Crystal record: Mn3Fe3Ge2 (R-3m)

The starting structure is that of Mn3Sn (Fm-3m), with half of the Mn replaced by Fe and Sn replaced by Ge in one ordered arrangement.

Method
The geometry is from PBE (GPAW, 650 eV cutoff) under symmetry constraints. Single-point runs followed with r2SCAN+rVV10 (VASP). Values from the machine-learned potential SevenNet-l3i5 follow a separate relaxation.

Computing times, on virtual CPUs of a shared server
Method | k-points | One run
PBE (GPAW) | 11×11×11 | 19 min on 8 CPUs
r2SCAN+rVV10 (VASP) | 11×11×11 | not given
SevenNet-l3i5 | n/a | under 1 s on 1 CPU
One run is the wall time to compute the 8-atom cell from scratch, at fixed geometry with those k-points, plus any analysis of its bands, orbitals and charges, which differs between methods.

The density of states is a broadened average over interpolated bands, and can be 20% or more from the value at the Fermi level itself. The formation energy's elemental references include antiferromagnetic fcc Mn. The spins were started parallel, and another order may lie lower.

Properties
Property | Method and value
Formation energy (eV/atom) | SevenNet-l3i5 gives −0.146
Spin moment per atom (μB) | r2SCAN+rVV10 gives 1.83
Volume per atom (Å³) | SevenNet-l3i5 gives 11.85
Bulk modulus (GPa) | SevenNet-l3i5 gives 192
Density of states at E_F (states/eV per atom) | r2SCAN+rVV10 gives 0.63

Stability
At 0 K, SevenNet-l3i5 finds no imaginary vibration in a supercell of 32 atoms.

Structure
The crystal is trigonal (R-3m). Its primitive cell in extended XYZ format, in Å:
8
Lattice="-4.0591 0 0 2.0296 -3.5153 0 2.0296 1.1718 6.6242" pbc="T T T"
Mn -2.03 -1.172 0.795
Mn 2.03 -1.172 5.829
Mn 0 0 0
Fe 0 -2.344 4.167
Fe 0 0 2.457
Fe 2.03 -1.172 3.312
Ge 0 0 4.928
Ge 0 -2.344 1.697